Crystal record: LaAuZn2Ga (I4mm)

LaAuZn2Ga was modelled from BaAuZn2Ga (I4mm) by replacing Ba by La.

Method
Structure relaxed by r2SCAN in a DFT program. Relaxed separately: PBEsol.

Computing times, on virtual CPUs of a shared Intel Xeon server
Method | k-points | One run
r2SCAN | 8×8×8 | 69 s on 1 CPU
PBEsol | 8×8×8 | 61 s on 1 CPU
r2SCAN+rVV10+SOC | 8×8×8 | 3.2 min on 1 CPU
HSE06 | 7×7×7 | 96 s on 4 CPUs
One run is the wall time to compute the 5-atom cell from scratch, at fixed geometry with those k-points, plus any analysis of its bands, orbitals and charges, which differs between methods.

The plasma energy is the unscreened one, from the bands' slopes on the Fermi surface, which was sampled on a fine grid of its own, and not on the k-mesh. It is not the plasmon's energy, which is shifted by transitions between bands. Among metals that have been measured, Drude fits to optical data mostly come within 10% of such values for simple and noble metals. They are up to about 40% lower for transition metals and their compounds, and lower still for strongly correlated ones. The mean over directions is a root mean square. Spin-orbit coupling can matter with Au: in tests on metals with 5d elements, it lowered the plasma energy by 5% typically and 17% at most. The product ρλ of resistivity and mean free path follows from the Fermi surface alone, which was sampled on a fine grid of its own, and not on the k-mesh. It assumes one mean free path λ for all electrons, and gives neither ρ nor λ by itself. The smaller it is, the less resistivity a thin film's or wire's surfaces add. As a guide to real films it is rough: among metals that have been measured, fits to resistivity against thickness match it for some, and are larger for most, at times tenfold. The mean over directions is a harmonic one. Spin-orbit coupling can matter with Au: in tests on W and Pt, it raised ρλ by 10 to 25%.

Structure
The crystal is tetragonal (I4mm). Its primitive cell in extended XYZ format, in Å:
5
Lattice="-4.3294 0 0 0 4.3294 0 2.1647 -2.1647 -5.3844" pbc="T T T"
Zn -2.165 0 -2.748
Zn 0 2.165 -2.748
Ga 0 0 -4.106
La -2.165 2.165 -5.323
Au -2.165 2.165 -1.272

Stability
At 0 K, the machine-learned potential MACE-MPA-0 finds no imaginary vibration in a supercell of 40 atoms.

Properties
Formation energy (eV/atom): r2SCAN gives −0.608, PBEsol gives −0.546
Volume per atom (Å³): r2SCAN gives 20.18, PBEsol gives 19.66
Drude plasma energy (mean over directions), in eV: r2SCAN gives 5.17, PBEsol gives 5.06
Resistivity times mean free path, ρλ (mean over directions), in 10⁻¹⁶ Ω m²: r2SCAN gives 12.9, PBEsol gives 12.5

It has no band gap in r2SCAN. It has none in HSE06 either.